Relaxed structures: KNaMg2P2

One point defect at a time was put into KNaMg2P2: K-on-Na antisite; P vacancy (site 1 of 2); P vacancy (site 2 of 2). The perfect cell has 24 atoms. Its lattice was held, and the atoms relaxed.

A neutral K-on-Na antisite in KNaMg2P2 (P4mm), 24-atom cell, relaxed in r2SCAN (our DFT code):
{"group": "I4mm", "cell": {"a": 8.766, "c": 14.55}, "sites": [["K", "2a", 0, 0, 0.3816], ["K", "8c", 0.2478, 0.2478, 0.7496], ["Mg", "8d", 0, 0.249, 0.0656], ["Mg", "8d", 0, 0.2511, 0.5656], ["Na", "2a", 0, 0, 0.8923], ["Na", "4b", 0, 0.5, 0.3892], ["P", "2a", 0, 0, 0.1604], ["P", "2a", 0, 0, 0.6623], ["P", "4b", 0, 0.5, 0.1639], ["P", "8c", 0.2486, 0.2486, 0.9688]]}

A neutral K-on-Na antisite in KNaMg2P2 (P4mm), 24-atom cell, relaxed in PBEsol (VASP):
{"group": "I4mm", "cell": {"a": 8.719, "c": 14.501}, "sites": [["K", "2a", 0, 0, 0.3824], ["K", "8c", 0.2477, 0.2477, 0.7493], ["Mg", "8d", 0, 0.249, 0.0658], ["Mg", "8d", 0, 0.2512, 0.5656], ["Na", "2a", 0, 0, 0.8918], ["Na", "4b", 0, 0.5, 0.389], ["P", "2a", 0, 0, 0.1623], ["P", "2a", 0, 0, 0.6637], ["P", "4b", 0, 0.5, 0.1654], ["P", "8c", 0.2486, 0.2486, 0.9675]]}

A neutral K-on-Na antisite in KNaMg2P2 (P4mm), 24-atom cell, relaxed in LDA (our DFT code):
{"group": "I4mm", "cell": {"a": 8.614, "c": 14.22}, "sites": [["K", "2a", 0, 0, 0.3829], ["K", "8c", 0.2485, 0.2485, 0.7491], ["Mg", "8d", 0, 0.249, 0.0657], ["Mg", "8d", 0, 0.2513, 0.5662], ["Na", "2a", 0, 0, 0.8893], ["Na", "4b", 0, 0.5, 0.3871], ["P", "2a", 0, 0, 0.1634], ["P", "2a", 0, 0, 0.6658], ["P", "4b", 0, 0.5, 0.1671], ["P", "8c", 0.2489, 0.2489, 0.9669]]}

A neutral P vacancy (site 1 of 2) in KNaMg2P2 (P4mm), 24-atom cell, spin-polarized, relaxed in r2SCAN (our DFT code):
{"group": "I4mm", "cell": {"a": 8.766, "c": 14.55}, "sites": [["K", "2a", 0, 0, 0.0203], ["K", "2a", 0, 0, 0.4953], ["K", "4b", 0, 0.5, 0.4997], ["Mg", "8d", 0, 0.2472, 0.3106], ["Mg", "8d", 0, 0.251, 0.8182], ["Na", "8c", 0.2311, 0.2311, 0.637], ["P", "2a", 0, 0, 0.7185], ["P", "4b", 0, 0.5, 0.2164], ["P", "8c", 0.2487, 0.2487, 0.4137]]}

A neutral P vacancy (site 1 of 2) in KNaMg2P2 (P4mm), 24-atom cell, spin-polarized, relaxed in PBEsol (VASP):
{"group": "I4mm", "cell": {"a": 8.719, "c": 14.501}, "sites": [["K", "2a", 0, 0, 0.0177], ["K", "2a", 0, 0, 0.4956], ["K", "4b", 0, 0.5, 0.4995], ["Mg", "8d", 0, 0.2472, 0.3116], ["Mg", "8d", 0, 0.2509, 0.8177], ["Na", "8c", 0.2321, 0.2321, 0.6366], ["P", "2a", 0, 0, 0.7175], ["P", "4b", 0, 0.5, 0.2153], ["P", "8c", 0.2487, 0.2487, 0.415]]}

A neutral P vacancy (site 1 of 2) in KNaMg2P2 (P4mm), 24-atom cell, spin-polarized, relaxed in LDA (our DFT code):
{"group": "I4mm", "cell": {"a": 8.614, "c": 14.22}, "sites": [["K", "2a", 0, 0, 0.0187], ["K", "2a", 0, 0, 0.4953], ["K", "4b", 0, 0.5, 0.4991], ["Mg", "8d", 0, 0.2465, 0.3114], ["Mg", "8d", 0, 0.251, 0.8182], ["Na", "8c", 0.2308, 0.2308, 0.6349], ["P", "2a", 0, 0, 0.7171], ["P", "4b", 0, 0.5, 0.2147], ["P", "8c", 0.2486, 0.2486, 0.4168]]}

A neutral P vacancy (site 2 of 2) in KNaMg2P2 (P4mm), 24-atom cell, spin-polarized, relaxed in r2SCAN (our DFT code):
{"group": "I4mm", "cell": {"a": 8.766, "c": 14.55}, "sites": [["K", "8c", 0.2488, 0.2488, 0.7512], ["Mg", "8d", 0, 0.2477, 0.5596], ["Mg", "8d", 0, 0.2502, 0.0669], ["Na", "2a", 0, 0, 0.3873], ["Na", "2a", 0, 0, 0.8987], ["Na", "4b", 0, 0.5, 0.3867], ["P", "2a", 0, 0, 0.1653], ["P", "4b", 0, 0.5, 0.163], ["P", "8c", 0.248, 0.248, 0.9686]]}

A neutral P vacancy (site 2 of 2) in KNaMg2P2 (P4mm), 24-atom cell, spin-polarized, relaxed in PBEsol (VASP) (doubtful):
{"group": "I4mm", "cell": {"a": 8.719, "c": 14.501}, "sites": [["K", "8c", 0.2475, 0.2475, 0.2507], ["Mg", "8d", 0, 0.2481, 0.5619], ["Mg", "8d", 0, 0.2501, 0.0657], ["Na", "2a", 0, 0, 0.389], ["Na", "2a", 0, 0, 0.8967], ["Na", "4b", 0, 0.5, 0.3872], ["P", "2a", 0, 0, 0.1657], ["P", "4b", 0, 0.5, 0.1649], ["P", "8c", 0.2487, 0.2487, 0.9669]]}

A neutral P vacancy (site 2 of 2) in KNaMg2P2 (P4mm), 24-atom cell, spin-polarized, relaxed in LDA (our DFT code) (doubtful):
{"group": "I4mm", "cell": {"a": 8.614, "c": 14.22}, "sites": [["K", "8c", 0.247, 0.247, 0.2505], ["Mg", "8d", 0, 0.2478, 0.5622], ["Mg", "8d", 0, 0.25, 0.066], ["Na", "2a", 0, 0, 0.3877], ["Na", "2a", 0, 0, 0.8957], ["Na", "4b", 0, 0.5, 0.3859], ["P", "2a", 0, 0, 0.1677], ["P", "4b", 0, 0.5, 0.1666], ["P", "8c", 0.2485, 0.2485, 0.9663]]}
